Relaxed structures: Ba2ZrHfO6

One point defect at a time was put into Ba2ZrHfO6: O vacancy (next to 1 Hf and 1 Zr); Ba vacancy. The perfect cell has 30 atoms. Its lattice was held, and the atoms relaxed.

A neutral O vacancy (next to 1 Hf and 1 Zr) in Ba2ZrHfO6 (P4/mmm), 30-atom cell, relaxed in PBE (VASP):
{"group": "Cmm2", "cell": {"a": 5.965, "b": 17.896, "c": 8.439}, "sites": [["Ba", "2a", 0, 0, 0.2512], ["Ba", "2a", 0, 0, 0.7496], ["Ba", "4e", 0, 0.3326, 0.2509], ["Ba", "4e", 0, 0.3335, 0.7491], ["Hf", "2b", 0, 0.5, 0.4986], ["Hf", "4e", 0, 0.1665, 0.5004], ["O", "2b", 0, 0.5, 0.2528], ["O", "4c", 0.25, 0.25, 0.0026], ["O", "4c", 0.25, 0.25, 0.4975], ["O", "4e", 0, 0.165, 0.2518], ["O", "4e", 0, 0.1671, 0.7482], ["O", "8f", 0.2485, 0.417, 0.9983], ["O", "8f", 0.2485, 0.417, 0.5013], ["Zr", "2b", 0, 0.5, 0.0014], ["Zr", "4e", 0, 0.1665, 0.9995]]}

A neutral Ba vacancy in Ba2ZrHfO6 (P4/mmm), 30-atom cell, spin-polarized, relaxed in PBE (VASP):
{"group": "Cmm2", "cell": {"a": 5.965, "b": 17.896, "c": 8.439}, "sites": [["Ba", "2a", 0, 0, 0.2502], ["Ba", "4e", 0, 0.3322, 0.2495], ["Ba", "4e", 0, 0.3353, 0.7484], ["Hf", "2b", 0, 0.5, 0.5041], ["Hf", "4e", 0, 0.1641, 0.5025], ["O", "2b", 0, 0.5, 0.2525], ["O", "2b", 0, 0.5, 0.7483], ["O", "4c", 0.25, 0.25, 0.0006], ["O", "4c", 0.25, 0.25, 0.5], ["O", "4e", 0, 0.1685, 0.2521], ["O", "4e", 0, 0.1726, 0.7482], ["O", "8f", 0.2425, 0.4142, 0.0108], ["O", "8f", 0.2432, 0.4143, 0.4916], ["Zr", "2b", 0, 0.5, 0.993], ["Zr", "4e", 0, 0.1639, 0.9955]]}
